Relaxed structures: Pb7S2Te5

In Pb7S2Te5, one Pb atom in 14 (next to 6 Te) was replaced by Na, Al or Sb. All runs used one cell of 28 atoms, in which the atoms and the lattice relaxed.

Pb7S2Te5 (P-1), relaxed in r2SCAN:
{"group": "P-1", "cell": {"a": 4.508, "b": 10.073, "c": 11.037, "alpha": 68.53, "beta": 90.0, "gamma": 77.09}, "sites": [["Pb", "1b", 0, 0, 0.5], ["Pb", "2i", 0.1537, 0.6928, 0.9422], ["Pb", "2i", 0.2809, 0.4384, 0.335], ["Pb", "2i", 0.4197, 0.1604, 0.7863], ["S", "2i", 0.2838, 0.4322, 0.8604], ["Te", "1a", 0, 0, 0], ["Te", "2i", 0.1475, 0.7051, 0.4402], ["Te", "2i", 0.4301, 0.1399, 0.2748]]}

Pb7S2Te5 (P-1), relaxed in PBEsol:
{"group": "P-1", "cell": {"a": 4.446, "b": 9.932, "c": 10.888, "alpha": 111.47, "beta": 90.0, "gamma": 102.9}, "sites": [["Pb", "1b", 0, 0, 0.5], ["Pb", "2i", 0.1536, 0.3068, 0.9428], ["Pb", "2i", 0.2809, 0.5618, 0.3336], ["Pb", "2i", 0.4185, 0.8371, 0.7857], ["S", "2i", 0.2839, 0.5682, 0.8605], ["Te", "1a", 0, 0, 0], ["Te", "2i", 0.1482, 0.2961, 0.4412], ["Te", "2i", 0.4308, 0.8617, 0.2743]]}

Pb7S2Te5 (P-1), relaxed in HSE06:
{"group": "P-1", "cell": {"a": 4.497, "b": 10.054, "c": 11.009, "alpha": 68.56, "beta": 89.98, "gamma": 77.09}, "sites": [["Pb", "1b", 0, 0, 0.5], ["Pb", "2i", 0.1536, 0.6928, 0.9421], ["Pb", "2i", 0.2812, 0.4379, 0.3354], ["Pb", "2i", 0.42, 0.1601, 0.7864], ["S", "2i", 0.2838, 0.4325, 0.8604], ["Te", "1a", 0, 0, 0], ["Te", "2i", 0.1474, 0.705, 0.4402], ["Te", "2i", 0.4304, 0.1393, 0.275]]}

Na substituting for Pb (next to 6 Te) in Pb7S2Te5 (P-1), 1 in 14, relaxed in r2SCAN:
{"group": "P-1", "cell": {"a": 8.952, "b": 10.024, "c": 11.874, "alpha": 65.15, "beta": 68.06, "gamma": 77.36}, "sites": [["Na", "1b", 0, 0, 0.5], ["Pb", "1f", 0.5, 0, 0.5], ["Pb", "2i", 0.0664, 0.1606, 0.7848], ["Pb", "2i", 0.1454, 0.3067, 0.0585], ["Pb", "2i", 0.2179, 0.4429, 0.3377], ["Pb", "2i", 0.2737, 0.5605, 0.6683], ["Pb", "2i", 0.3609, 0.698, 0.9322], ["Pb", "2i", 0.4298, 0.8441, 0.2158], ["S", "2i", 0.0298, 0.5689, 0.1426], ["S", "2i", 0.4556, 0.4329, 0.8567], ["Te", "2i", 0.1015, 0.7095, 0.4386], ["Te", "2i", 0.1739, 0.8582, 0.7251], ["Te", "2i", 0.2498, 0.0011, 0.0005], ["Te", "2i", 0.3273, 0.1412, 0.276], ["Te", "2i", 0.3945, 0.2946, 0.5604]]}

Na substituting for Pb (next to 6 Te) in Pb7S2Te5 (P-1), 1 in 14, relaxed in PBEsol:
{"group": "P-1", "cell": {"a": 8.811, "b": 9.886, "c": 11.726, "alpha": 65.23, "beta": 68.1, "gamma": 77.32}, "sites": [["Na", "1b", 0, 0, 0.5], ["Pb", "1f", 0.5, 0, 0.5], ["Pb", "2i", 0.0659, 0.1618, 0.7845], ["Pb", "2i", 0.1452, 0.3065, 0.059], ["Pb", "2i", 0.2197, 0.4422, 0.3351], ["Pb", "2i", 0.2738, 0.5621, 0.6675], ["Pb", "2i", 0.3595, 0.6972, 0.936], ["Pb", "2i", 0.4306, 0.8397, 0.2162], ["S", "2i", 0.033, 0.5693, 0.1412], ["S", "2i", 0.4592, 0.4309, 0.8576], ["Te", "2i", 0.1021, 0.7083, 0.4402], ["Te", "2i", 0.1726, 0.8599, 0.7255], ["Te", "2i", 0.2496, 0.0009, 0.0003], ["Te", "2i", 0.3274, 0.1401, 0.2755], ["Te", "2i", 0.3956, 0.2961, 0.5591]]}

Na substituting for Pb (next to 6 Te) in Pb7S2Te5 (P-1), 1 in 14, relaxed in HSE06:
{"group": "P-1", "cell": {"a": 8.94, "b": 9.985, "c": 11.852, "alpha": 114.73, "beta": 100.82, "gamma": 102.88}, "sites": [["Na", "1g", 0, 0.5, 0.5], ["Pb", "1h", 0.5, 0.5, 0.5], ["Pb", "2i", 0.0667, 0.0555, 0.2148], ["Pb", "2i", 0.1466, 0.6344, 0.9423], ["Pb", "2i", 0.2166, 0.2202, 0.6615], ["Pb", "2i", 0.2742, 0.7706, 0.3318], ["Pb", "2i", 0.3614, 0.3693, 0.0686], ["Pb", "2i", 0.4309, 0.9424, 0.7847], ["S", "2i", 0.0297, 0.2891, 0.8567], ["S", "2i", 0.4548, 0.7101, 0.143], ["Te", "2i", 0.1022, 0.8534, 0.5618], ["Te", "2i", 0.1738, 0.4157, 0.275], ["Te", "2i", 0.2497, 0.9987, 0.9997], ["Te", "2i", 0.3276, 0.5844, 0.7242], ["Te", "2i", 0.3947, 0.1446, 0.4389]]}

Al substituting for Pb (next to 6 Te) in Pb7S2Te5 (P-1), 1 in 14, relaxed in r2SCAN:
{"group": "P-1", "cell": {"a": 8.982, "b": 9.964, "c": 11.766, "alpha": 114.42, "beta": 101.03, "gamma": 102.98}, "sites": [["Al", "1g", 0, 0.5, 0.5], ["Pb", "1h", 0.5, 0.5, 0.5], ["Pb", "2i", 0.0668, 0.0566, 0.215], ["Pb", "2i", 0.1458, 0.6327, 0.94], ["Pb", "2i", 0.2188, 0.2222, 0.6667], ["Pb", "2i", 0.2719, 0.7701, 0.3352], ["Pb", "2i", 0.361, 0.3675, 0.0643], ["Pb", "2i", 0.4301, 0.9432, 0.7834], ["S", "2i", 0.0475, 0.2961, 0.8667], ["S", "2i", 0.4726, 0.7056, 0.132], ["Te", "2i", 0.0953, 0.8227, 0.5511], ["Te", "2i", 0.1567, 0.4198, 0.2934], ["Te", "2i", 0.2515, 0.0028, 0.0029], ["Te", "2i", 0.3054, 0.5736, 0.7094], ["Te", "2i", 0.3969, 0.1435, 0.4425]]}

Al substituting for Pb (next to 6 Te) in Pb7S2Te5 (P-1), 1 in 14, relaxed in PBEsol:
{"group": "P-1", "cell": {"a": 8.846, "b": 9.803, "c": 11.595, "alpha": 114.3, "beta": 101.05, "gamma": 102.71}, "sites": [["Al", "1g", 0, 0.5, 0.5], ["Pb", "1h", 0.5, 0.5, 0.5], ["Pb", "2i", 0.0653, 0.0531, 0.2166], ["Pb", "2i", 0.1461, 0.6349, 0.9414], ["Pb", "2i", 0.2198, 0.2191, 0.6672], ["Pb", "2i", 0.2732, 0.7687, 0.3301], ["Pb", "2i", 0.3603, 0.3687, 0.0682], ["Pb", "2i", 0.4295, 0.9433, 0.7832], ["S", "2i", 0.0489, 0.296, 0.8685], ["S", "2i", 0.4706, 0.707, 0.1329], ["Te", "2i", 0.0937, 0.8203, 0.5485], ["Te", "2i", 0.1566, 0.4181, 0.2924], ["Te", "2i", 0.2515, 0.0036, 0.0038], ["Te", "2i", 0.3014, 0.5719, 0.7074], ["Te", "2i", 0.398, 0.1434, 0.4436]]}

Al substituting for Pb (next to 6 Te) in Pb7S2Te5 (P-1), 1 in 14, relaxed in HSE06:
{"group": "P-1", "cell": {"a": 8.951, "b": 9.942, "c": 11.755, "alpha": 114.64, "beta": 101.04, "gamma": 102.82}, "sites": [["Al", "1g", 0, 0.5, 0.5], ["Pb", "1h", 0.5, 0.5, 0.5], ["Pb", "2i", 0.0668, 0.056, 0.2145], ["Pb", "2i", 0.1445, 0.6324, 0.9377], ["Pb", "2i", 0.2186, 0.2207, 0.6665], ["Pb", "2i", 0.271, 0.7715, 0.3367], ["Pb", "2i", 0.363, 0.3689, 0.0656], ["Pb", "2i", 0.4293, 0.9422, 0.7836], ["S", "2i", 0.0483, 0.2948, 0.8649], ["S", "2i", 0.4748, 0.7058, 0.1313], ["Te", "2i", 0.0955, 0.8227, 0.5515], ["Te", "2i", 0.1553, 0.4205, 0.2948], ["Te", "2i", 0.2516, 0.0032, 0.0033], ["Te", "2i", 0.3031, 0.5732, 0.7085], ["Te", "2i", 0.3974, 0.1437, 0.4418]]}

Sb substituting for Pb (next to 6 Te) in Pb7S2Te5 (P-1), 1 in 14, relaxed in r2SCAN:
{"group": "P-1", "cell": {"a": 9.043, "b": 10.042, "c": 11.843, "alpha": 65.12, "beta": 67.61, "gamma": 77.04}, "sites": [["Pb", "1f", 0.5, 0, 0.5], ["Pb", "2i", 0.0671, 0.1611, 0.785], ["Pb", "2i", 0.145, 0.3083, 0.0561], ["Pb", "2i", 0.2242, 0.4382, 0.3318], ["Pb", "2i", 0.2781, 0.5617, 0.6667], ["Pb", "2i", 0.353, 0.6931, 0.9446], ["Pb", "2i", 0.4346, 0.8366, 0.2124], ["S", "2i", 0.046, 0.569, 0.1354], ["S", "2i", 0.4663, 0.4284, 0.8646], ["Sb", "1b", 0, 0, 0.5], ["Te", "2i", 0.1005, 0.7132, 0.4456], ["Te", "2i", 0.1667, 0.8666, 0.7167], ["Te", "2i", 0.2504, 0, 0.9979], ["Te", "2i", 0.3155, 0.1376, 0.2829], ["Te", "2i", 0.3977, 0.2971, 0.5588]]}

Sb substituting for Pb (next to 6 Te) in Pb7S2Te5 (P-1), 1 in 14, relaxed in PBEsol:
{"group": "P-1", "cell": {"a": 8.919, "b": 9.912, "c": 11.677, "alpha": 104.38, "beta": 112.44, "gamma": 103.05}, "sites": [["Pb", "1f", 0.5, 0, 0.5], ["Pb", "2i", 0.0562, 0.5605, 0.3313], ["Pb", "2i", 0.1476, 0.1638, 0.2134], ["Pb", "2i", 0.2033, 0.6936, 0.0567], ["Pb", "2i", 0.2997, 0.3076, 0.945], ["Pb", "2i", 0.3512, 0.8355, 0.7845], ["Pb", "2i", 0.4466, 0.4394, 0.6699], ["S", "2i", 0.1704, 0.4296, 0.1354], ["S", "2i", 0.3202, 0.5696, 0.8642], ["Sb", "1b", 0, 0, 0.5], ["Te", "2i", 0.0467, 0.2887, 0.4464], ["Te", "2i", 0.0988, 0.8641, 0.2822], ["Te", "2i", 0.2515, 0.0003, 0.0018], ["Te", "2i", 0.3837, 0.1323, 0.7175], ["Te", "2i", 0.4553, 0.7017, 0.5575]]}

Sb substituting for Pb (next to 6 Te) in Pb7S2Te5 (P-1), 1 in 14, relaxed in HSE06:
{"group": "P-1", "cell": {"a": 9.016, "b": 10.059, "c": 11.773, "alpha": 104.25, "beta": 112.27, "gamma": 103.52}, "sites": [["Pb", "1f", 0.5, 0, 0.5], ["Pb", "2i", 0.0559, 0.5605, 0.3323], ["Pb", "2i", 0.1474, 0.1621, 0.2129], ["Pb", "2i", 0.1993, 0.6941, 0.0564], ["Pb", "2i", 0.2993, 0.3089, 0.9434], ["Pb", "2i", 0.3524, 0.8386, 0.7853], ["Pb", "2i", 0.4415, 0.4376, 0.6657], ["S", "2i", 0.1675, 0.427, 0.1348], ["S", "2i", 0.3194, 0.5693, 0.8652], ["Sb", "1b", 0, 0, 0.5], ["Te", "2i", 0.0455, 0.2861, 0.4457], ["Te", "2i", 0.0984, 0.8625, 0.2836], ["Te", "2i", 0.2517, 0.9995, 0.002], ["Te", "2i", 0.3797, 0.1313, 0.7152], ["Te", "2i", 0.456, 0.7024, 0.5586]]}
